Relaxed structures: SnGa4S7

In SnGa4S7, every S atom was replaced by O or Te. Each began in the structure of SnGa4S7, and the atoms and the lattice relaxed within its symmetry.

SnGa4S7 (Pc), relaxed in PBEsol (VASP):
{"group": "Pc", "cell": {"a": 7.231, "b": 6.348, "c": 12.399, "beta": 106.66}, "sites": [["Ga", "2a", 0.4945, 0.0731, 0.997], ["Ga", "2a", 0.6269, 0.2465, 0.757], ["Ga", "2a", 0.7485, 0.424, 0.4916], ["Ga", "2a", 0.9997, 0.0619, 0.9991], ["S", "2a", 0.0409, 0.273, 0.5635], ["S", "2a", 0.2679, 0.267, 0.0435], ["S", "2a", 0.3917, 0.0559, 0.8042], ["S", "2a", 0.5149, 0.266, 0.5615], ["S", "2a", 0.6217, 0.4162, 0.3056], ["S", "2a", 0.7854, 0.2436, 0.0737], ["S", "2a", 0.9083, 0.0636, 0.806], ["Sn", "2a", 0.1544, 0.3751, 0.8026]]}

SnGa4O7 (Pc), relaxed in PBEsol (VASP):
{"group": "Pc", "cell": {"a": 6.365, "b": 5.324, "c": 10.312, "beta": 105.74}, "sites": [["Ga", "2a", 0.0037, 0.111, 0.0117], ["Ga", "2a", 0.4924, 0.13, 0.0154], ["Ga", "2a", 0.6313, 0.2649, 0.7549], ["Ga", "2a", 0.7376, 0.3731, 0.4781], ["O", "2a", 0.0015, 0.2202, 0.5631], ["O", "2a", 0.2618, 0.2759, 0.055], ["O", "2a", 0.4103, 0.1354, 0.8234], ["O", "2a", 0.5555, 0.2037, 0.5685], ["O", "2a", 0.6413, 0.4006, 0.2988], ["O", "2a", 0.7669, 0.2938, 0.0496], ["O", "2a", 0.9128, 0.1374, 0.823], ["Sn", "2a", 0.14, 0.4023, 0.7636]]}

SnGa4Te7 (Pc), relaxed in PBEsol (VASP):
{"group": "Pc", "cell": {"a": 8.166, "b": 7.195, "c": 14.075, "beta": 107.75}, "sites": [["Ga", "2a", 0.0014, 0.0684, 0.9993], ["Ga", "2a", 0.4998, 0.0751, 0.9958], ["Ga", "2a", 0.6247, 0.2481, 0.756], ["Ga", "2a", 0.7477, 0.4203, 0.4928], ["Sn", "2a", 0.1613, 0.3582, 0.8045], ["Te", "2a", 0.0521, 0.2731, 0.5676], ["Te", "2a", 0.2753, 0.2813, 0.0446], ["Te", "2a", 0.3873, 0.0415, 0.7992], ["Te", "2a", 0.5033, 0.27, 0.5582], ["Te", "2a", 0.5974, 0.4093, 0.3024], ["Te", "2a", 0.7949, 0.2487, 0.0819], ["Te", "2a", 0.9098, 0.0554, 0.8029]]}
